Relaxed structures: RbK2TeH

In RbK2TeH, one Te atom in 8 was replaced by As, Br or I. All runs used one cell of 40 atoms, in which the atoms and the lattice relaxed.

RbK2TeH (P4/mmm), relaxed in r2SCAN (our DFT code):
{"group": "P4/mmm", "cell": {"a": 5.407, "c": 5.504}, "sites": [["H", "1b", 0, 0, 0.5], ["K", "2e", 0, 0.5, 0.5], ["Rb", "1a", 0, 0, 0], ["Te", "1c", 0.5, 0.5, 0]]}

RbK2TeH (P4/mmm), relaxed in PBEsol (our DFT code):
{"group": "P4/mmm", "cell": {"a": 5.343, "c": 5.45}, "sites": [["H", "1b", 0, 0, 0.5], ["K", "2e", 0, 0.5, 0.5], ["Rb", "1a", 0, 0, 0], ["Te", "1c", 0.5, 0.5, 0]]}

RbK2TeH (P4/mmm), relaxed in r2SCAN+rVV10 (our DFT code):
{"group": "P4/mmm", "cell": {"a": 5.356, "c": 5.45}, "sites": [["H", "1b", 0, 0, 0.5], ["K", "2e", 0, 0.5, 0.5], ["Rb", "1a", 0, 0, 0], ["Te", "1c", 0.5, 0.5, 0]]}

RbK2TeH (P4/mmm), relaxed in revPBE0 (VASP):
{"group": "P4/mmm", "cell": {"a": 5.504, "c": 5.592}, "sites": [["H", "1b", 0, 0, 0.5], ["K", "2e", 0, 0.5, 0.5], ["Rb", "1a", 0, 0, 0], ["Te", "1c", 0.5, 0.5, 0]]}

As substituting for Te in RbK2TeH (P4/mmm), 1 in 8, spin-polarized, relaxed in r2SCAN (our DFT code):
{"group": "Fmmm", "cell": {"a": 11.072, "b": 21.477, "c": 21.679}, "sites": [["As", "4a", 0, 0, 0], ["H", "32p", 0.2498, 0.1252, 0.3753], ["K", "16j", 0.25, 0.25, 0.1353], ["K", "16k", 0.25, 0.1148, 0.25], ["K", "16n", 0.2458, 0, 0.113], ["K", "16o", 0.2426, 0.135, 0.5], ["Rb", "16m", 0, 0.1227, 0.124], ["Rb", "16m", 0, 0.1243, 0.3734], ["Te", "4b", 0, 0, 0.5], ["Te", "8c", 0, 0.25, 0.25], ["Te", "8h", 0, 0.2476, 0], ["Te", "8i", 0, 0, 0.2501]]}

As substituting for Te in RbK2TeH (P4/mmm), 1 in 8, spin-polarized, relaxed in PBEsol (our DFT code):
{"group": "Fmmm", "cell": {"a": 10.997, "b": 21.235, "c": 21.445}, "sites": [["As", "4b", 0, 0, 0.5], ["H", "32p", 0.2497, 0.1252, 0.1247], ["K", "16j", 0.25, 0.25, 0.1383], ["K", "16k", 0.25, 0.1116, 0.25], ["K", "16n", 0.2442, 0, 0.3903], ["K", "16o", 0.2424, 0.1381, 0], ["Rb", "16m", 0, 0.1232, 0.376], ["Rb", "16m", 0, 0.1237, 0.1268], ["Te", "4a", 0, 0, 0], ["Te", "8c", 0, 0.25, 0.25], ["Te", "8h", 0, 0.2474, 0.5], ["Te", "8i", 0, 0, 0.2505]]}

As substituting for Te in RbK2TeH (P4/mmm), 1 in 8, spin-polarized, relaxed in r2SCAN+rVV10 (our DFT code):
{"group": "Fmmm", "cell": {"a": 10.925, "b": 21.251, "c": 21.463}, "sites": [["As", "4b", 0, 0, 0.5], ["H", "32p", 0.2499, 0.1252, 0.1248], ["K", "16j", 0.25, 0.25, 0.1294], ["K", "16k", 0.25, 0.1207, 0.25], ["K", "16n", 0.2483, 0, 0.3805], ["K", "16o", 0.2446, 0.1286, 0], ["Rb", "16m", 0, 0.1221, 0.3758], ["Rb", "16m", 0, 0.1251, 0.1261], ["Te", "4a", 0, 0, 0], ["Te", "8c", 0, 0.25, 0.25], ["Te", "8h", 0, 0.2477, 0.5], ["Te", "8i", 0, 0, 0.249]]}

As substituting for Te in RbK2TeH (P4/mmm), 1 in 8, spin-polarized, relaxed in HSE06 (VASP):
{"group": "Fmmm", "cell": {"a": 11.161, "b": 21.578, "c": 21.779}, "sites": [["As", "4b", 0, 0, 0.5], ["H", "32p", 0.2498, 0.1251, 0.1246], ["K", "16j", 0.25, 0.25, 0.1388], ["K", "16k", 0.25, 0.1112, 0.25], ["K", "16n", 0.244, 0, 0.3908], ["K", "16o", 0.2422, 0.1388, 0], ["Rb", "16m", 0, 0.1235, 0.376], ["Rb", "16m", 0, 0.1237, 0.1268], ["Te", "4a", 0, 0, 0], ["Te", "8c", 0, 0.25, 0.25], ["Te", "8h", 0, 0.2477, 0.5], ["Te", "8i", 0, 0, 0.2509]]}

As substituting for Te in RbK2TeH (P4/mmm), 1 in 8, spin-polarized, relaxed in revPBE0 (VASP):
{"group": "Fmmm", "cell": {"a": 11.311, "b": 21.92, "c": 22.148}, "sites": [["As", "4b", 0, 0, 0.5], ["H", "32p", 0.2498, 0.1252, 0.1246], ["K", "16j", 0.25, 0.25, 0.1424], ["K", "16k", 0.25, 0.1076, 0.25], ["K", "16n", 0.2428, 0, 0.3947], ["K", "16o", 0.2413, 0.1427, 0], ["Rb", "16m", 0, 0.1233, 0.1274], ["Rb", "16m", 0, 0.124, 0.376], ["Te", "4a", 0, 0, 0], ["Te", "8c", 0, 0.25, 0.25], ["Te", "8h", 0, 0.2475, 0.5], ["Te", "8i", 0, 0, 0.2513]]}

Br substituting for Te in RbK2TeH (P4/mmm), 1 in 8, spin-polarized, relaxed in r2SCAN (our DFT code) (doubtful: the result may have an error that comes from the set-up or the analysis):
{"group": "C2", "cell": {"a": 21.532, "b": 11.357, "c": 15.259, "beta": 134.87}, "sites": [["Br", "2a", 0, 0.358, 0], ["H", "4c", 0.0005, 0.9942, 0.7482], ["H", "4c", 0.001, 0.4988, 0.2517], ["H", "4c", 0.2475, 0.4941, 0.7481], ["H", "4c", 0.2493, 0.9988, 0.7483], ["K", "4c", 0.1129, 0.4953, 0.7273], ["K", "4c", 0.1143, 0.9961, 0.7275], ["K", "4c", 0.1162, 0.9655, 0.2324], ["K", "4c", 0.1208, 0.5279, 0.2417], ["K", "4c", 0.1331, 0.5114, 0], ["K", "4c", 0.1337, 0.9976, 0.4989], ["K", "4c", 0.135, 0.4975, 0.5011], ["K", "4c", 0.1386, 0.9811, 0.0001], ["Rb", "4c", 0.0027, 0.2467, 0.2379], ["Rb", "4c", 0.0044, 0.7468, 0.7468], ["Rb", "4c", 0.2359, 0.2467, 0.2383], ["Rb", "4c", 0.2425, 0.2467, 0.7466], ["Te", "2a", 0, 0.7437, 0], ["Te", "2b", 0, 0.2447, 0.5], ["Te", "2b", 0, 0.7453, 0.5], ["Te", "4c", 0.2456, 0.2465, 0.9996], ["Te", "4c", 0.2485, 0.749, 0.4971]]}

Br substituting for Te in RbK2TeH (P4/mmm), 1 in 8, spin-polarized, relaxed in PBEsol (our DFT code) (doubtful: the result may have an error that comes from the set-up or the analysis):
{"group": "C2", "cell": {"a": 21.311, "b": 11.241, "c": 15.1, "beta": 134.88}, "sites": [["Br", "2b", 0, 0.8959, 0.5], ["H", "4c", 0.0007, 0.255, 0.2482], ["H", "4c", 0.0011, 0.7508, 0.752], ["H", "4c", 0.2477, 0.755, 0.2485], ["H", "4c", 0.249, 0.2508, 0.2479], ["K", "4c", 0.1113, 0.7529, 0.2241], ["K", "4c", 0.1124, 0.2531, 0.2233], ["K", "4c", 0.1145, 0.2836, 0.729], ["K", "4c", 0.1191, 0.7218, 0.7384], ["K", "4c", 0.1339, 0.74, 0.5001], ["K", "4c", 0.136, 0.2519, 0.9986], ["K", "4c", 0.137, 0.7518, 0.0014], ["K", "4c", 0.1411, 0.267, 0.4998], ["Rb", "4c", 0.0027, 0.0026, 0.7411], ["Rb", "4c", 0.0047, 0.5026, 0.247], ["Rb", "4c", 0.238, 0.0026, 0.7408], ["Rb", "4c", 0.2423, 0.0026, 0.2471], ["Te", "2a", 0, 0.0035, 0], ["Te", "2a", 0, 0.5038, 0], ["Te", "2b", 0, 0.5062, 0.5], ["Te", "4c", 0.2459, 0.0039, 0.5001], ["Te", "4c", 0.2477, 0.5003, 0.9953]]}

Br substituting for Te in RbK2TeH (P4/mmm), 1 in 8, spin-polarized, relaxed in HSE06 (VASP) (doubtful: the result may have an error that comes from the set-up or the analysis):
{"group": "C2", "cell": {"a": 21.623, "b": 11.416, "c": 15.326, "beta": 134.86}, "sites": [["Br", "2a", 0, 0.8932, 0], ["H", "4c", 0.0005, 0.2563, 0.7478], ["H", "4c", 0.0011, 0.7515, 0.2524], ["H", "4c", 0.2474, 0.7563, 0.748], ["H", "4c", 0.2489, 0.2515, 0.7476], ["K", "4c", 0.1113, 0.7533, 0.724], ["K", "4c", 0.1125, 0.2547, 0.7235], ["K", "4c", 0.1146, 0.2871, 0.2293], ["K", "4c", 0.1191, 0.7209, 0.2383], ["K", "4c", 0.1337, 0.7391, 0], ["K", "4c", 0.136, 0.2521, 0.4988], ["K", "4c", 0.1372, 0.7528, 0.5013], ["K", "4c", 0.1403, 0.2684, 0.9999], ["Rb", "4c", 0.0026, 0.0036, 0.2406], ["Rb", "4c", 0.0046, 0.5034, 0.7458], ["Rb", "4c", 0.2376, 0.0037, 0.2405], ["Rb", "4c", 0.2411, 0.0035, 0.7462], ["Te", "2a", 0, 0.5068, 0], ["Te", "2b", 0, 0.0043, 0.5], ["Te", "2b", 0, 0.5041, 0.5], ["Te", "4c", 0.2461, 0.0051, 0.0004], ["Te", "4c", 0.2478, 0.5011, 0.4954]]}

I substituting for Te in RbK2TeH (P4/mmm), 1 in 8, spin-polarized, relaxed in r2SCAN (our DFT code):
{"group": "I4/mmm", "cell": {"a": 15.352, "c": 11.133}, "sites": [["H", "16n", 0, 0.2504, 0.2504], ["I", "2a", 0, 0, 0], ["K", "16k", 0.124, 0.376, 0.25], ["K", "16m", 0.1291, 0.1291, 0.2635], ["Rb", "8i", 0, 0.253, 0], ["Rb", "8j", 0, 0.2536, 0.5], ["Te", "2b", 0, 0, 0.5], ["Te", "4c", 0, 0.5, 0], ["Te", "8h", 0.2481, 0.2481, 0]]}

I substituting for Te in RbK2TeH (P4/mmm), 1 in 8, spin-polarized, relaxed in PBEsol (our DFT code):
{"group": "I4/mmm", "cell": {"a": 15.174, "c": 11.017}, "sites": [["H", "16n", 0, 0.2504, 0.2503], ["I", "2a", 0, 0, 0], ["K", "16k", 0.1241, 0.3759, 0.25], ["K", "16m", 0.129, 0.129, 0.2633], ["Rb", "8i", 0, 0.2531, 0], ["Rb", "8j", 0, 0.2538, 0.5], ["Te", "2b", 0, 0, 0.5], ["Te", "4c", 0, 0.5, 0], ["Te", "8h", 0.2481, 0.2481, 0]]}

I substituting for Te in RbK2TeH (P4/mmm), 1 in 8, spin-polarized, relaxed in r2SCAN+rVV10 (our DFT code):
{"group": "I4/mmm", "cell": {"a": 15.202, "c": 11.022}, "sites": [["H", "16n", 0, 0.2502, 0.2502], ["I", "2a", 0, 0, 0], ["K", "16k", 0.1241, 0.3759, 0.25], ["K", "16m", 0.129, 0.129, 0.2626], ["Rb", "8i", 0, 0.2528, 0], ["Rb", "8j", 0, 0.253, 0.5], ["Te", "2b", 0, 0, 0.5], ["Te", "4c", 0, 0.5, 0], ["Te", "8h", 0.248, 0.248, 0]]}
